Relaxed structures: SrTa4O11

In SrTa4O11, one Ta atom in 8 (site 2 of 2) was replaced by Nb or Mo. All runs used one cell of 32 atoms, in which the atoms and the lattice relaxed.

Nb substituting for Ta (site 2 of 2) in SrTa4O11 (P6322), 1 in 8, relaxed in HSE06:
32
Lattice="6.3305 0 0 -3.1652 5.3599 -0.0008 0 -0.0019 12.3155" pbc="T T T"
O 1.439 0 0
Nb 4.145 0 0
O -0.792 1.347 0.011
Ta 1.152 1.926 0.001
O -0.007 3.579 0.418
O 3.768 0.335 1.881
O 1.586 2.003 1.903
O 4.141 3.051 1.904
Ta 3.164 1.799 3.078
Sr 0 3.56 3.072
O 2.559 0.332 4.264
O 4.745 2.002 4.254
O 2.187 3.049 4.253
O 0.006 3.587 5.74
O 0.791 1.352 6.145
Ta 2.203 -0.001 6.158
O 4.88 -0.001 6.158
Ta 5.185 1.926 6.154
Ta 2.02 3.432 6.16
O 3.956 4.006 6.17
O 3.171 1.771 6.574
O -0.978 2.309 8.062
O 1.58 3.356 8.06
O -0.606 5.026 8.051
Sr 3.165 1.798 9.242
Ta -0.002 3.559 9.237
O 0.976 2.307 10.41
O -1.58 3.355 10.411
O 0.603 5.023 10.434
O 3.158 1.779 11.897
Ta -2.013 3.432 12.314
O 2.373 4.011 12.304

Nb substituting for Ta (site 2 of 2) in SrTa4O11 (P6322), 1 in 8, relaxed in PBEsol:
32
Lattice="6.2821 0 0 -3.1411 5.3756 0.0002 0 0.0005 12.3548" pbc="T T T"
O 1.487 0 0
Nb 4.065 0 0
O -0.781 1.346 0.008
Ta 1.144 1.937 0.002
O -0.002 3.584 0.435
O 3.738 0.335 1.895
O 1.565 2.008 1.91
O 4.115 3.053 1.91
Ta 3.14 1.802 3.089
Sr 0 3.578 3.084
O 2.541 0.332 4.274
O 4.718 2.009 4.268
O 2.165 3.053 4.268
O 0.002 3.59 5.745
Ta 2.23 0 6.177
O 4.781 0 6.177
O 0.781 1.345 6.17
Ta 5.145 1.938 6.175
Ta 2.004 3.438 6.18
O 3.922 4.031 6.185
O 3.143 1.786 6.61
O -0.976 2.323 8.087
O 1.577 3.367 8.087
O -0.6 5.045 8.081
Sr 3.141 1.798 9.271
Ta -0.001 3.574 9.266
O 0.974 2.323 10.445
O -1.576 3.368 10.445
O 0.597 5.041 10.46
O 3.139 1.792 11.92
O 2.36 4.03 12.347
Ta -1.997 3.439 12.354

Nb substituting for Ta (site 2 of 2) in SrTa4O11 (P6322), 1 in 8, relaxed in r2SCAN:
32
Lattice="6.3152 0 0 -3.1576 5.3874 0.0005 0 0.0011 12.3481" pbc="T T T"
O 1.473 0 0
Nb 4.111 0 0
O -0.781 1.346 0.009
Ta 1.146 1.932 0.001
O -0.004 3.592 0.425
O 3.762 0.339 1.895
O 1.578 2.009 1.908
O 4.131 3.062 1.909
Ta 3.156 1.807 3.088
Sr -0.001 3.584 3.084
O 2.55 0.336 4.274
O 4.738 2.01 4.268
O 2.181 3.063 4.267
O 0.003 3.602 5.754
Ta 2.216 0.001 6.174
O 4.833 0.001 6.174
O 0.782 1.346 6.165
Ta 5.177 1.933 6.172
Ta 2.019 3.456 6.177
O 3.94 4.043 6.184
O 3.161 1.787 6.594
O -0.976 2.326 8.082
O 1.58 3.378 8.081
O -0.608 5.052 8.075
Sr 3.157 1.805 9.265
Ta -0.002 3.582 9.261
O 0.973 2.326 10.44
O -1.58 3.379 10.441
O 0.604 5.05 10.454
O 3.154 1.796 11.924
Ta -2.012 3.456 12.347
O 2.376 4.043 12.339

Mo substituting for Ta (site 2 of 2) in SrTa4O11 (P6322), 1 in 8, spin-polarized, relaxed in HSE06:
32
Lattice="6.3697 0 0 -3.1849 5.3236 -0.0081 0 -0.0186 12.2631" pbc="T T T"
O 1.229 0 0
Mo 4.275 0 0
Ta 1.148 1.931 0.001
O 2.305 3.846 0.017
O -0.048 3.613 0.409
O 3.877 0.341 1.812
O 1.578 1.933 1.92
O 4.135 3.055 1.912
Sr 0.001 3.528 3.026
Ta 3.171 1.803 3.056
O 2.601 0.313 4.234
O 4.785 1.977 4.226
O 2.223 3.04 4.222
O 0.032 3.563 5.713
Ta 2.223 -0.009 6.132
O 4.973 -0.009 6.132
O 0.827 1.351 6.106
Ta -1.137 1.911 6.109
Ta 2.048 3.394 6.146
O -2.358 3.954 6.149
O 3.217 1.742 6.542
O -0.962 2.265 8.033
O 1.601 3.328 8.029
O -0.583 4.992 8.021
Sr 3.186 1.777 9.229
Ta -0.014 3.502 9.199
O 0.95 2.25 10.343
O -1.606 3.372 10.335
O 0.693 4.964 10.443
O 3.137 1.692 11.846
O -0.88 1.459 12.238
Ta 4.332 3.374 12.254

Mo substituting for Ta (site 2 of 2) in SrTa4O11 (P6322), 1 in 8, spin-polarized, relaxed in PBEsol:
32
Lattice="6.3607 0 0 -3.1804 5.3206 -0.0077 0 -0.0178 12.2863" pbc="T T T"
O 1.235 0 0
Mo 4.261 0 0
Ta 1.149 1.933 0.001
O 2.307 3.842 0.017
O -0.043 3.615 0.42
O 3.869 0.346 1.824
O 1.574 1.935 1.924
O 4.133 3.058 1.916
Sr 0 3.527 3.031
Ta 3.168 1.801 3.063
O 2.599 0.311 4.24
O 4.779 1.979 4.231
O 2.215 3.044 4.229
O 0.03 3.558 5.714
Ta 2.236 -0.009 6.143
O 4.948 -0.009 6.143
O 0.824 1.35 6.118
Ta -1.141 1.918 6.122
Ta 2.04 3.385 6.156
O -2.357 3.953 6.161
O 3.21 1.745 6.564
O -0.965 2.259 8.05
O 1.599 3.323 8.047
O -0.581 4.992 8.038
Sr 3.18 1.776 9.247
Ta -0.013 3.502 9.216
O 0.953 2.245 10.362
O -1.607 3.368 10.355
O 0.689 4.957 10.455
O 3.138 1.688 11.858
O -0.873 1.461 12.262
Ta 4.329 3.369 12.278

Mo substituting for Ta (site 2 of 2) in SrTa4O11 (P6322), 1 in 8, spin-polarized, relaxed in r2SCAN:
32
Lattice="6.3753 0 0 -3.1877 5.3394 -0.0069 0 -0.016 12.2909" pbc="T T T"
O 1.24 0 0
Mo 4.279 0 0
Ta 1.152 1.935 0.001
O 2.314 3.856 0.017
O -0.044 3.623 0.416
O 3.885 0.346 1.826
O 1.579 1.936 1.924
O 4.136 3.066 1.916
Sr 0 3.541 3.036
Ta 3.174 1.808 3.065
O 2.6 0.317 4.244
O 4.789 1.982 4.237
O 2.225 3.052 4.232
O 0.029 3.572 5.725
Ta 2.229 -0.008 6.145
O 4.963 -0.008 6.145
O 0.822 1.35 6.121
Ta -1.138 1.916 6.124
Ta 2.049 3.407 6.16
O -2.366 3.973 6.163
O 3.217 1.751 6.559
O 1.602 3.341 8.047
O -0.588 5.007 8.04
O -0.963 2.271 8.052
Sr 3.188 1.783 9.248
Ta -0.014 3.516 9.219
O 0.949 2.257 10.368
O -1.609 3.388 10.36
O 0.697 4.978 10.458
O 3.143 1.701 11.868
O -0.874 1.468 12.267
Ta 4.34 3.388 12.283
